Relaxed structures: Hf3TiS8

Sheets with different numbers of layers were taken from layered Hf3TiS8, stacked as in the bulk. Each sheet stands free in vacuum, and its atoms and in-plane lattice relaxed.

Hf3TiS8 (P2/m), relaxed in PBE+D3(BJ) (GPAW):
{"group": "P2/m", "cell": {"a": 8.375, "b": 3.556, "c": 8.403, "beta": 94.23}, "sites": [["Hf", "1e", 0.5, 0.5, 0], ["Hf", "2m", 0.2477, 0, 0.257], ["S", "2m", 0.1998, 0, 0.5485], ["S", "2m", 0.2856, 0, 0.9584], ["S", "2n", 0.0343, 0.5, 0.2151], ["S", "2n", 0.4627, 0.5, 0.2976], ["Ti", "1f", 0, 0.5, 0.5]]}

A sheet of Hf3TiS8 (P2/m), 1 layer, relaxed in PBE+D3(BJ) (GPAW):
12
Lattice="3.5697 0 0 0 12.3292 0 0 0 15.9637" pbc="T T F"
S 1.785 7.182 6.494
S 0 10.317 6.52
S 1.785 1.122 6.552
S 0 4.018 6.565
Hf 0 0.066 8.009
Ti 1.785 3.091 7.982
Hf 0 6.116 7.954
Hf 1.785 9.256 7.982
S 0 2.165 9.398
S 1.785 5.061 9.412
S 0 8.195 9.443
S 1.785 11.33 9.469

A sheet of Hf3TiS8 (P2/m), 2 layers, relaxed in PBE+D3(BJ) (GPAW):
24
Lattice="3.5639 0 0 0 12.3088 0 0 0 21.6697" pbc="T T F"
S 1.782 1.131 6.542
S 1.782 7.162 6.469
S 0 10.307 6.486
S 0 4.004 6.565
Hf 0 6.106 7.935
Hf 1.782 9.242 7.945
Hf 0 0.067 7.987
Ti 1.782 3.091 8
S 0 2.152 9.399
S 1.782 5.066 9.406
S 0 8.19 9.411
S 1.782 11.301 9.441
S 1.782 1.044 12.228
S 0 4.155 12.259
S 1.782 7.28 12.264
S 0 10.193 12.27
Hf 1.782 3.103 13.725
Hf 0 6.24 13.734
Ti 1.782 9.254 13.669
Hf 0 12.278 13.682
S 0 8.342 15.104
S 1.782 11.214 15.127
S 0 2.038 15.184
S 1.782 5.184 15.201
